Relaxed structures: Mg2Zn4S5Se

One point defect at a time was put into Mg2Zn4S5Se: Zn-on-Mg antisite (site 2 of 2); S vacancy (site 1 of 5); S vacancy (site 5 of 5). The perfect cell has 36 atoms. Its lattice was held, and the atoms relaxed.

Mg2Zn4S5Se (Cm), relaxed in HSE06:
{"group": "Cm", "cell": {"a": 14.519, "b": 3.926, "c": 9.346, "beta": 105.3}, "sites": [["Mg", "2a", 0.1099, 0.5, 0.7194], ["Mg", "2a", 0.28, 0, 0.0584], ["S", "2a", 0.0955, 0, 0.5623], ["S", "2a", 0.1487, 0, 0.1796], ["S", "2a", 0.2652, 0.5, 0.9015], ["S", "2a", 0.4352, 0, 0.2402], ["S", "2a", 0.4845, 0, 0.8536], ["Se", "2a", 0.3201, 0.5, 0.5136], ["Zn", "2a", 0.0553, 0.5, 0.1128], ["Zn", "2a", 0.2166, 0, 0.4382], ["Zn", "2a", 0.3908, 0.5, 0.7861], ["Zn", "2a", 0.4484, 0.5, 0.3844]]}

Mg2Zn4S5Se (Cm), relaxed in r2SCAN+D3(BJ):
{"group": "Cm", "cell": {"a": 14.398, "b": 3.884, "c": 9.26, "beta": 105.4}, "sites": [["Mg", "2a", 0.1096, 0.5, 0.7194], ["Mg", "2a", 0.2799, 0, 0.0589], ["S", "2a", 0.0955, 0, 0.561], ["S", "2a", 0.1483, 0, 0.1798], ["S", "2a", 0.2656, 0.5, 0.9008], ["S", "2a", 0.4357, 0, 0.2408], ["S", "2a", 0.4843, 0, 0.8541], ["Se", "2a", 0.3203, 0.5, 0.5134], ["Zn", "2a", 0.0551, 0.5, 0.1133], ["Zn", "2a", 0.2165, 0, 0.4381], ["Zn", "2a", 0.3909, 0.5, 0.786], ["Zn", "2a", 0.4482, 0.5, 0.3844]]}

A neutral Zn-on-Mg antisite (site 2 of 2) in Mg2Zn4S5Se (Cm), 36-atom cell, relaxed in HSE06:
36
Lattice="7.2595 -5.8891 0.0165 7.2595 5.8891 0.0165 -2.486 0 9.0089" pbc="T T T"
Mg 11.174 -1.96 0.537
Mg 3.915 0 0.539
Mg 11.174 1.96 0.537
Zn 7.779 -3.924 1.036
Zn 7.799 0 1.015
Zn 7.779 3.924 1.036
S 8.972 -1.965 1.647
S 1.708 0 1.626
S 8.972 1.965 1.647
S 5.718 -3.921 2.18
S 5.733 0 2.166
S 5.718 3.921 2.18
Zn 5.558 -1.949 3.487
Zn 12.82 0 3.493
Zn 5.558 1.949 3.487
Zn 9.301 -1.949 3.986
Zn 2.051 0 3.959
Zn 9.301 1.949 3.986
Se 3.363 -1.968 4.634
Se 10.636 0 4.65
Se 3.363 1.968 4.634
S 7.237 -1.906 5.126
S -0.014 0 5.078
S 7.237 1.906 5.126
Mg 7.069 -3.911 6.508
Zn 7.06 0 6.502
Mg 7.069 3.911 6.508
Zn 3.74 -1.956 7.087
Zn 10.956 0 7.104
Zn 3.74 1.956 7.087
S 4.907 -3.932 7.707
S 4.974 0 7.671
S 4.907 3.932 7.707
S 1.626 -1.957 8.127
S 8.816 0 8.098
S 1.626 1.957 8.127

A neutral Zn-on-Mg antisite (site 2 of 2) in Mg2Zn4S5Se (Cm), 36-atom cell, relaxed in PBEsol:
36
Lattice="7.2051 -5.8281 0.0074 7.2051 5.8281 0.0074 -2.4785 0 8.9289" pbc="T T T"
Mg 11.09 -1.938 0.523
Mg 3.883 0 0.539
Mg 11.09 1.938 0.523
Zn 7.712 -3.883 1.024
Zn 7.736 0 0.996
Zn 7.712 3.883 1.024
S 8.889 -1.945 1.626
S 1.677 0 1.613
S 8.889 1.945 1.626
S 5.703 0 2.149
S 5.683 -3.88 2.17
S 5.683 3.88 2.17
Zn 5.512 -1.927 3.45
Zn 12.718 0 3.447
Zn 5.512 1.927 3.45
Zn 9.223 -1.926 3.938
Zn 2.033 0 3.917
Zn 9.223 1.926 3.938
Se 3.337 -1.949 4.584
Se 10.556 0 4.592
Se 3.337 1.949 4.584
S -0.012 0 5.011
S 7.18 -1.871 5.058
S 7.18 1.871 5.058
Mg 7 -3.867 6.438
Zn 6.991 0 6.428
Mg 7 3.867 6.438
Zn 3.713 -1.933 7.015
Zn 10.859 0 7.025
Zn 3.713 1.933 7.015
S 4.847 -3.894 7.642
S 4.936 0 7.592
S 4.847 3.894 7.642
S 1.624 -1.935 8.036
S 8.737 0 7.986
S 1.624 1.935 8.036

A neutral Zn-on-Mg antisite (site 2 of 2) in Mg2Zn4S5Se (Cm), 36-atom cell, relaxed in r2SCAN:
36
Lattice="7.2365 -5.8585 0.0093 7.2365 5.8585 0.0093 -2.4871 0 8.9714" pbc="T T T"
Mg 11.137 -1.949 0.526
Mg 3.901 0 0.536
Mg 11.137 1.949 0.526
Zn 7.747 -3.904 1.029
Zn 7.77 0 1.005
Zn 7.747 3.904 1.029
S 8.935 -1.955 1.633
S 1.694 0 1.619
S 8.935 1.955 1.633
S 5.702 -3.901 2.173
S 5.72 0 2.155
S 5.702 3.901 2.173
Zn 5.537 -1.938 3.468
Zn 12.774 0 3.467
Zn 5.537 1.938 3.468
Zn 2.041 0 3.938
Zn 9.265 -1.937 3.96
Zn 9.265 1.937 3.96
Se 3.351 -1.958 4.608
Se 10.601 0 4.617
Se 3.351 1.958 4.608
S -0.014 0 5.045
S 7.212 -1.889 5.09
S 7.212 1.889 5.09
Mg 7.037 -3.889 6.472
Zn 7.027 0 6.463
Mg 7.037 3.889 6.472
Zn 3.726 -1.945 7.05
Zn 10.911 0 7.061
Zn 3.726 1.945 7.05
S 4.956 0 7.631
S 4.879 -3.913 7.674
S 4.879 3.913 7.674
S 8.78 0 8.04
S 1.624 -1.946 8.082
S 1.624 1.946 8.082

A neutral Zn-on-Mg antisite (site 2 of 2) in Mg2Zn4S5Se (Cm), 36-atom cell, relaxed in r2SCAN+D3(BJ):
36
Lattice="7.1991 -5.8265 0.0106 7.1991 5.8265 0.0106 -2.4725 0 8.9237" pbc="T T T"
Mg 11.08 -1.938 0.526
Mg 3.881 0 0.535
Mg 11.08 1.938 0.526
Zn 7.709 -3.882 1.024
Zn 7.731 0 1
Zn 7.709 3.882 1.024
S 8.891 -1.944 1.626
S 1.687 0 1.61
S 8.891 1.944 1.626
S 5.691 0 2.144
S 5.674 -3.879 2.162
S 5.674 3.879 2.162
Zn 5.508 -1.928 3.45
Zn 5.508 1.928 3.45
Zn 12.707 0 3.45
Zn 9.217 -1.927 3.941
Zn 2.03 0 3.918
Zn 9.217 1.927 3.941
Se 3.335 -1.947 4.585
Se 10.546 0 4.595
Se 3.335 1.947 4.585
S -0.015 0 5.019
S 7.174 -1.879 5.065
S 7.174 1.879 5.065
Mg 7.002 -3.868 6.44
Zn 6.991 0 6.432
Mg 7.002 3.868 6.44
Zn 3.709 -1.934 7.014
Zn 10.856 0 7.027
Zn 3.709 1.934 7.014
S 4.856 -3.892 7.634
S 4.932 0 7.591
S 4.856 3.892 7.634
S 1.617 -1.935 8.04
S 8.735 0 8
S 1.617 1.935 8.04

A neutral S vacancy (site 1 of 5) in Mg2Zn4S5Se (Cm), 36-atom cell, relaxed in HSE06:
35
Lattice="7.2595 -5.8891 0.0165 7.2595 5.8891 0.0165 -2.486 0 9.0089" pbc="T T T"
Mg 11.29 -1.84 0.426
Mg 11.29 1.84 0.426
Mg 3.929 0 0.53
Zn 7.806 -3.913 1.028
Zn 7.822 0 1.019
Zn 7.806 3.913 1.028
S 9.059 -1.943 1.584
S 1.726 0 1.622
S 9.059 1.943 1.584
S 5.726 -3.946 2.18
S 5.758 0 2.156
S 5.726 3.946 2.18
Zn 5.559 -1.956 3.472
Zn 5.559 1.956 3.472
Zn 12.778 0 3.553
Zn 9.347 -1.95 3.943
Zn 9.347 1.95 3.943
Zn 2.054 0 3.956
Se 3.381 -1.96 4.629
Se 3.381 1.96 4.629
Se 10.585 0 4.772
S 7.27 -1.978 5.093
S -0.013 0 5.084
S 7.27 1.978 5.093
Mg 6.987 -3.944 6.528
Mg 7.209 0 6.505
Mg 6.987 3.944 6.528
Zn 3.737 -1.961 7.091
Zn 3.737 1.961 7.091
Zn 10.489 0 7.382
S 4.804 -3.977 7.731
S 4.996 0 7.678
S 4.804 3.977 7.731
S 1.6 -1.987 8.112
S 1.6 1.987 8.112

A neutral S vacancy (site 1 of 5) in Mg2Zn4S5Se (Cm), 36-atom cell, relaxed in PBEsol:
35
Lattice="7.2051 -5.8281 0.0074 7.2051 5.8281 0.0074 -2.4785 0 8.9289" pbc="T T T"
Mg 11.224 -1.793 0.384
Mg 11.224 1.793 0.384
Mg 3.896 0 0.531
Zn 7.737 -3.869 1.023
Zn 7.76 0 1.003
Zn 7.737 3.869 1.023
S 8.986 -1.925 1.553
S 1.692 0 1.61
S 8.986 1.925 1.553
S 5.729 0 2.14
S 5.686 -3.905 2.17
S 5.686 3.905 2.17
Zn 5.514 -1.93 3.436
Zn 5.514 1.93 3.436
Zn 12.676 0 3.51
Zn 9.271 -1.934 3.885
Zn 2.035 0 3.915
Zn 9.271 1.934 3.885
Se 3.357 -1.939 4.58
Se 3.357 1.939 4.58
Se 10.499 0 4.72
S 7.219 -1.957 5.018
S -0.012 0 5.02
S 7.219 1.957 5.018
Mg 6.902 -3.902 6.46
Mg 7.207 0 6.462
Mg 6.902 3.902 6.46
Zn 3.701 -1.93 7.021
Zn 3.701 1.93 7.021
Zn 10.385 0 7.298
S 4.954 0 7.604
S 4.722 -3.945 7.67
S 4.722 3.945 7.67
S 1.586 -1.966 8.021
S 1.586 1.966 8.021

A neutral S vacancy (site 1 of 5) in Mg2Zn4S5Se (Cm), 36-atom cell, relaxed in r2SCAN:
35
Lattice="7.2365 -5.8585 0.0093 7.2365 5.8585 0.0093 -2.4871 0 8.9714" pbc="T T T"
Mg 11.266 -1.832 0.409
Mg 11.266 1.832 0.409
Mg 3.915 0 0.528
Zn 7.776 -3.892 1.02
Zn 7.794 0 1.009
Zn 7.776 3.892 1.02
S 9.03 -1.933 1.565
S 1.712 0 1.615
S 9.03 1.933 1.565
S 5.747 0 2.145
S 5.713 -3.926 2.175
S 5.713 3.926 2.175
Zn 5.539 -1.943 3.452
Zn 12.73 0 3.532
Zn 5.539 1.943 3.452
Zn 9.317 -1.939 3.911
Zn 2.044 0 3.935
Zn 9.317 1.939 3.911
Se 3.371 -1.949 4.602
Se 3.371 1.949 4.602
Se 10.548 0 4.746
S 7.249 -1.972 5.05
S -0.013 0 5.052
S 7.249 1.972 5.05
Mg 6.944 -3.925 6.492
Mg 7.197 0 6.465
Mg 6.944 3.925 6.492
Zn 3.722 -1.948 7.055
Zn 3.722 1.948 7.055
Zn 10.394 0 7.364
S 4.977 0 7.64
S 4.765 -3.962 7.699
S 4.765 3.962 7.699
S 1.593 -1.973 8.064
S 1.593 1.973 8.064

A neutral S vacancy (site 1 of 5) in Mg2Zn4S5Se (Cm), 36-atom cell, relaxed in r2SCAN+D3(BJ):
35
Lattice="7.1991 -5.8265 0.0106 7.1991 5.8265 0.0106 -2.4725 0 8.9237" pbc="T T T"
Mg 11.214 -1.807 0.395
Mg 11.214 1.807 0.395
Mg 3.894 0 0.527
Zn 7.737 -3.869 1.018
Zn 7.756 0 1.003
Zn 7.737 3.869 1.018
S 8.99 -1.923 1.553
S 1.704 0 1.607
S 8.99 1.923 1.553
S 5.72 0 2.132
S 5.681 -3.905 2.164
S 5.681 3.905 2.164
Zn 5.511 -1.932 3.435
Zn 5.511 1.932 3.435
Zn 12.661 0 3.518
Zn 9.266 -1.931 3.89
Zn 2.032 0 3.916
Zn 9.266 1.931 3.89
Se 3.355 -1.938 4.579
Se 3.355 1.938 4.579
Se 10.49 0 4.73
S 7.212 -1.959 5.029
S -0.014 0 5.028
S 7.212 1.959 5.029
Mg 6.902 -3.904 6.463
Mg 7.193 0 6.45
Mg 6.902 3.904 6.463
Zn 3.706 -1.933 7.018
Zn 3.706 1.933 7.018
Zn 10.334 0 7.325
S 4.964 0 7.596
S 4.732 -3.947 7.66
S 4.732 3.947 7.66
S 1.584 -1.963 8.021
S 1.584 1.963 8.021

A neutral S vacancy (site 5 of 5) in Mg2Zn4S5Se (Cm), 36-atom cell, relaxed in HSE06:
35
Lattice="7.2595 -5.8891 0.0165 7.2595 5.8891 0.0165 -2.486 0 9.0089" pbc="T T T"
Mg 3.821 -0.085 0.55
Mg 11.122 1.942 0.552
Mg 11.408 -2.081 0.653
Zn 7.844 -3.976 1.04
Zn 7.808 -0.068 1
Zn 7.309 3.708 1.268
S 9.077 -2.013 1.605
S 1.558 -0.147 1.627
S 8.928 1.921 1.654
S 5.724 -3.849 2.147
S 5.72 0.02 2.101
Zn 5.726 2.288 3.037
Zn 5.556 -1.853 3.476
Zn 12.778 0.456 3.784
Zn 9.333 -2.032 3.938
Zn 2.096 0.046 3.9
Zn 9.276 1.987 3.98
Se 3.503 1.983 4.509
Se 3.369 -1.949 4.628
Se 10.601 0.001 4.688
S 7.172 2.016 4.994
S 7.276 -1.955 5.067
S 0.022 0.02 5.109
Mg 7.097 0.035 6.462
Mg 6.984 3.901 6.527
Mg 7.093 -3.881 6.556
Zn 3.734 1.93 7.011
Zn 3.714 -1.97 7.089
Zn 10.973 -0.035 7.175
S 4.912 -3.941 7.712
S 4.942 -0.024 7.664
S 4.845 3.878 7.803
S 1.584 -2.012 8.098
S 1.645 1.893 8.143
S 8.869 -0.075 8.215

A neutral S vacancy (site 5 of 5) in Mg2Zn4S5Se (Cm), 36-atom cell, relaxed in PBEsol:
35
Lattice="7.2051 -5.8281 0.0074 7.2051 5.8281 0.0074 -2.4785 0 8.9289" pbc="T T T"
Mg 3.777 -0.09 0.55
Mg 11.032 1.92 0.535
Mg 11.387 -2.071 0.689
Zn 7.781 -3.933 1.029
Zn 7.746 -0.078 0.986
Zn 7.234 3.663 1.272
S 9.01 -1.995 1.571
S 1.51 -0.163 1.614
S 8.837 1.903 1.633
S 5.69 -3.796 2.124
S 5.685 0.028 2.083
Zn 5.691 2.277 2.982
Zn 5.51 -1.83 3.436
Zn 12.674 0.46 3.731
Zn 9.261 -2.015 3.878
Zn 2.077 0.052 3.856
Zn 9.205 1.968 3.932
Se 3.494 1.964 4.45
Se 3.344 -1.925 4.577
Se 10.516 -0.001 4.634
S 7.108 2.005 4.905
S 7.227 -1.931 4.984
S 0.026 0.022 5.038
Mg 7.036 0.042 6.388
Mg 7.023 -3.832 6.488
Mg 6.9 3.866 6.456
Zn 3.695 1.904 6.941
Zn 3.681 -1.951 7.018
Zn 10.876 -0.036 7.102
S 4.849 -3.903 7.647
S 4.887 -0.026 7.595
S 4.778 3.833 7.753
S 1.572 -1.993 8.001
S 8.799 -0.092 8.131
S 1.638 1.873 8.062

A neutral S vacancy (site 5 of 5) in Mg2Zn4S5Se (Cm), 36-atom cell, relaxed in r2SCAN:
35
Lattice="7.2365 -5.8585 0.0093 7.2365 5.8585 0.0093 -2.4871 0 8.9714" pbc="T T T"
Mg 3.801 -0.088 0.549
Mg 11.086 1.932 0.539
Mg 11.389 -2.074 0.656
Zn 7.814 -3.958 1.035
Zn 7.778 -0.073 0.993
Zn 7.262 3.674 1.277
S 9.044 -2.005 1.588
S 1.536 -0.156 1.622
S 8.893 1.909 1.639
S 5.709 -3.824 2.136
S 5.705 0.024 2.092
Zn 5.723 2.297 2.996
Zn 5.535 -1.839 3.456
Zn 12.73 0.466 3.76
Zn 9.299 -2.024 3.909
Zn 2.085 0.05 3.879
Zn 9.246 1.977 3.952
Se 3.497 1.974 4.479
Se 3.358 -1.936 4.602
Se 10.567 0 4.656
S 7.147 2.009 4.948
S 7.254 -1.944 5.025
S 0.019 0.02 5.073
Mg 7.067 0.038 6.423
Mg 7.06 -3.859 6.52
Mg 6.946 3.883 6.489
Zn 3.713 1.917 6.973
Zn 3.697 -1.961 7.054
Zn 10.933 -0.038 7.137
S 4.916 -0.025 7.629
S 4.883 -3.922 7.679
S 4.814 3.853 7.777
S 1.577 -2.002 8.05
S 1.639 1.881 8.101
S 8.84 -0.079 8.167

A neutral S vacancy (site 5 of 5) in Mg2Zn4S5Se (Cm), 36-atom cell, relaxed in r2SCAN+D3(BJ):
35
Lattice="7.1991 -5.8265 0.0106 7.1991 5.8265 0.0106 -2.4725 0 8.9237" pbc="T T T"
Mg 3.778 -0.088 0.549
Mg 11.024 1.922 0.538
Mg 11.351 -2.06 0.673
Zn 7.777 -3.933 1.026
Zn 7.738 -0.071 0.989
Zn 7.217 3.669 1.283
S 9.004 -1.992 1.576
S 1.523 -0.159 1.612
S 8.841 1.908 1.63
S 5.681 -3.805 2.119
S 5.674 0.031 2.083
Zn 5.683 2.297 2.987
Zn 5.506 -1.83 3.436
Zn 12.671 0.44 3.724
Zn 9.25 -2.013 3.887
Zn 2.078 0.048 3.86
Zn 9.198 1.964 3.933
Se 3.486 1.964 4.454
Se 3.343 -1.929 4.578
Se 10.515 -0.006 4.629
S 7.106 1.999 4.922
S 7.217 -1.935 4.999
S 0.023 0.014 5.046
Mg 7.033 0.038 6.391
Mg 7.025 -3.839 6.486
Mg 6.906 3.86 6.462
Zn 3.695 1.906 6.939
Zn 3.681 -1.95 7.017
Zn 10.876 -0.038 7.098
S 4.86 -3.901 7.636
S 4.893 -0.025 7.589
S 4.789 3.833 7.747
S 1.571 -1.991 8.007
S 8.793 -0.083 8.128
S 1.632 1.874 8.063
